NbNiPt (Pma2)

This crystal was modelled from NbCo2 (Fd-3m) by replacing Co by Cu, then making a 2 + 2 superlattice of Cu and Ni (110) planes, then replacing Cu by Pt.

We optimised the atoms and lattice with plane-wave r2SCAN in our DFT code, keeping the symmetry. We then ran the hybrid HSE06 (our DFT code) and PBEsol+SOC (VASP) on the result. For comparison we relaxed it with PBEsol (our DFT code).

Computing times, on virtual CPUs of a shared AMD EPYC server
Method | k-points | One run
r2SCAN (our DFT code) | 6×6×5 | 3 min on 4 CPUs
r2SCAN (VASP) | 6×6×5 | not given
PBEsol (our DFT code) | 6×6×5 | 1.8 min on 2 CPUs
PBEsol+SOC (VASP) | 6×6×5 | not given
TPSS (VASP) | 6×6×5 | not given
HSE06 (our DFT code) | 6×6×5 | 2.9 min on 16 CPUs
HISS (our DFT code) | 6×6×5 | 3.9 min on 16 CPUs
PBEsol+DMFT (w2dynamics) | 8×8×6 | not given
One run is the wall time to compute the 12-atom cell from scratch, at fixed geometry with those k-points, plus any analysis of its bands, orbitals and charges, which differs between methods. DMFT's k-points and times are for primitive cells, which can have fewer atoms, and one run covers its bands and all the iterations of its loop.

r2SCAN tends to overstate a metal's moments. HSE06 tends to make a metal's bands too wide and its moments too large, so a GGA is often nearer to measurement. The density of states is a broadened average over interpolated bands, and can be 20% or more from the value at the Fermi level itself. The spins were started parallel, and another order may lie lower.

The crystal is orthorhombic, Pma2 (No. 28), with a = 5.074 Å, b = 7.010 Å, c = 4.954 Å. Its sites are Ni 2c (1/4, 0.278, 0.230), 2b (0, 1/2, 0.484); Pt 2c (1/4, 0.248, 0.726), 2a (0, 0, 0.043); Nb 2c (1/4, 0.619, 0.004), 2c (3/4, 0.135, 0.513).

Property | r2SCAN | HSE06 | PBEsol | PBEsol+SOC
Formation energy (eV/atom) | −0.331 | n/a | −0.314 | n/a
Spin moment per atom (μB) | 0.36 | 0.43 | 0.06 | 0.09
Volume per atom (Å³) | 14.68 | n/a | 14.39 | n/a
Density of states within 0.4 eV of E_F (states/eV per atom) | 0.91 | 0.58 | 1.22 | 1.24
Highest phonon at Γ (cm⁻¹) | n/a | n/a | 376 | n/a

It has no band gap in r2SCAN, and the states at the Fermi level are mainly Nb d and Ni d. It has none in HSE06 or HISS either. Dynamical mean-field theory (PBEsol+DMFT in w2dynamics; U = 3 eV and J = 0.48 eV on Nb d; U = 8.5 eV and J = 0.93 eV on Ni d) describes the paramagnet at 600 K. Such results depend on U and J. The paramagnet is a Fermi liquid. It has a mass enhancement of 1.3 and no large unscreened d moment.

At 0 K, PBEsol finds it unstable, with imaginary vibration at the zone centre (down to 39i cm⁻¹).